Computed properties of RuCoCdAl (P4mm)

This crystal was built from RuCoGaAl (P4mm; itself made from RuGa by substitution) by replacing Ga by Cd.

How was it computed?
PBE: plane-wave DFT (VASP), gave the structure
MACE-MPA-0: machine-learned potential, relaxed for itself

Computing times, on virtual CPUs of a shared server
Method | k-points | One run
PBE (VASP) | 13×13×7 | 3.9 min on 2 CPUs
TPSS (VASP) | 13×13×7 | 15 min on 4 CPUs
MACE-MPA-0 | n/a | under 1 s on 1 CPU
One run is the wall time to compute the 4-atom cell from scratch, at fixed geometry with those k-points, plus any analysis of its bands, orbitals and charges, which differs between methods.

The density of states is a broadened average over interpolated bands, and can be 20% or more from the value at the Fermi level itself. The Fermi velocity is from interpolated bands, which at times puts it 10 to 20% too low. Bulk RuCoCdAl was computed with parallel spins. At its relaxed geometry under PBE, the lower of two antiparallel starts ends within 15 meV per magnetic atom, so the true order is left open.

Where are the atoms?
The crystal is tetragonal, P4mm (No. 99), with a = 3.021 Å, c = 6.354 Å. Its sites are Al 1a (0, 0, 0.509); Co 1b (1/2, 1/2, 0.714); Cd 1a (0, 0, 0.989); Ru 1b (1/2, 1/2, 0.288).

What does the calculation predict?
Property | PBE | MACE-MPA-0
Formation energy (eV/atom) | −0.063 | −0.081
Spin moment per atom (μB) | 0.30 | n/a
Volume per atom (Å³) | 14.50 | 14.56
Bulk modulus (GPa) | n/a | 123
Density of states at E_F (states/eV per atom) | 1.01 | n/a
Mean Fermi velocity (10⁵ m/s) | 2.9 | n/a

It has no band gap in PBE, and the states at the Fermi level are mainly Co d and Ru d.

What is known of its stability?
At 0 K, MACE-MPA-0 finds it unstable, with imaginary vibration in a supercell of 16 atoms (down to 67i cm⁻¹).